Relaxed structures: CoBC

In CoBC, every Co atom was replaced by Ru or Os. Each began in the structure of CoBC, and the atoms and the lattice relaxed within its symmetry.

OsBC (P-6m2), held on the lattice of CoBC, relaxed in PBE (VASP):
{"group": "P-6m2", "cell": {"a": 2.736, "c": 3.587}, "sites": [["B", "1f", "2/3", "1/3", 0.5], ["C", "1d", "1/3", "2/3", 0.5], ["Os", "1a", 0, 0, 0]]}
